Relaxed structures: WO3

The amount of Nb in WO3 was varied, by putting it in place of one W atom in cells of 32 and 16 atoms. In each cell the atoms and the lattice relaxed.

WO3 (P4/nmm), relaxed in PBE (CP2K):
{"group": "P4/nmm", "origin": 2, "cell": {"a": 5.323, "c": 3.979}, "sites": [["O", "2c", 0.25, 0.25, 0.5053], ["O", "4d", 0, 0, 0], ["W", "2c", 0.25, 0.25, 0.0662]]}

Nb substituting for W in WO3 (P4/nmm), 12.5% Nb, relaxed in r2SCAN (VASP) (doubtful):
{"group": "I4mm", "cell": {"a": 10.704, "c": 7.918}, "sites": [["Nb", "2a", 0, 0, 0.7119], ["O", "2a", 0, 0, 0.4862], ["O", "2a", 0, 0, 0.9961], ["O", "4b", 0, 0.5, 0.4974], ["O", "8c", 0.1253, 0.1253, 0.2466], ["O", "8c", 0.1284, 0.1284, 0.7496], ["O", "8c", 0.2493, 0.2493, 0.5053], ["O", "16e", 0.1238, 0.3747, 0.2518], ["W", "2a", 0, 0, 0.2181], ["W", "4b", 0, 0.5, 0.2194], ["W", "8c", 0.2497, 0.2497, 0.7834]]}

Nb substituting for W in WO3 (P4/nmm), 12.5% Nb, relaxed in PBEsol (Quantum ESPRESSO):
{"group": "I4mm", "cell": {"a": 10.711, "c": 7.856}, "sites": [["Nb", "2a", 0, 0, 0.2146], ["O", "2a", 0, 0, 0.4942], ["O", "2a", 0, 0, 0.9849], ["O", "4b", 0, 0.5, 0.4966], ["O", "8c", 0.1252, 0.1252, 0.7464], ["O", "8c", 0.1282, 0.1282, 0.2493], ["O", "8c", 0.2494, 0.2494, 0.0066], ["O", "16e", 0.1239, 0.3747, 0.752], ["W", "2a", 0, 0, 0.7198], ["W", "4b", 0, 0.5, 0.2217], ["W", "8c", 0.2497, 0.2497, 0.2812]]}

Nb substituting for W in WO3 (P4/nmm), 12.5% Nb, relaxed in PBE (CP2K):
{"group": "I4mm", "cell": {"a": 10.697, "c": 7.998}, "sites": [["Nb", "2a", 0, 0, 0.2096], ["O", "2a", 0, 0, 0.4988], ["O", "2a", 0, 0, 0.9864], ["O", "4b", 0, 0.5, 0.0002], ["O", "8c", 0.1252, 0.1252, 0.7464], ["O", "8c", 0.1291, 0.1291, 0.2498], ["O", "8c", 0.2489, 0.2489, 0.0029], ["O", "16e", 0.1236, 0.3748, 0.7521], ["W", "2a", 0, 0, 0.7166], ["W", "4b", 0, 0.5, 0.2183], ["W", "8c", 0.25, 0.25, 0.2847]]}

Nb substituting for W in WO3 (P4/nmm), 25% Nb, relaxed in r2SCAN (VASP) (doubtful):
{"group": "I4mm", "cell": {"a": 7.634, "c": 7.835}, "sites": [["Nb", "2a", 0, 0, 0.2312], ["O", "2a", 0, 0, 0.5101], ["O", "2a", 0, 0, 0.9986], ["O", "4b", 0, 0.5, 0.0032], ["O", "8d", 0, 0.2501, 0.7548], ["O", "8d", 0, 0.2556, 0.2598], ["W", "2a", 0, 0, 0.7366], ["W", "4b", 0, 0.5, 0.2294]]}

Nb substituting for W in WO3 (P4/nmm), 25% Nb, relaxed in PBEsol (Quantum ESPRESSO):
{"group": "I4mm", "cell": {"a": 7.635, "c": 7.791}, "sites": [["Nb", "2a", 0, 0, 0.2346], ["O", "2a", 0, 0, 0.5089], ["O", "2a", 0, 0, 0.9981], ["O", "4b", 0, 0.5, 0.0018], ["O", "8d", 0, 0.2501, 0.754], ["O", "8d", 0, 0.2554, 0.2594], ["W", "2a", 0, 0, 0.7389], ["W", "4b", 0, 0.5, 0.2312]]}

Nb substituting for W in WO3 (P4/nmm), 25% Nb, relaxed in PBE (CP2K):
{"group": "I4mm", "cell": {"a": 7.641, "c": 7.897}, "sites": [["Nb", "2a", 0, 0, 0.2289], ["O", "2a", 0, 0, 0.5123], ["O", "2a", 0, 0, 0.9985], ["O", "4b", 0, 0.5, 0.0051], ["O", "8d", 0, 0.25, 0.7544], ["O", "8d", 0, 0.2568, 0.2603], ["W", "2a", 0, 0, 0.735], ["W", "4b", 0, 0.5, 0.2281]]}
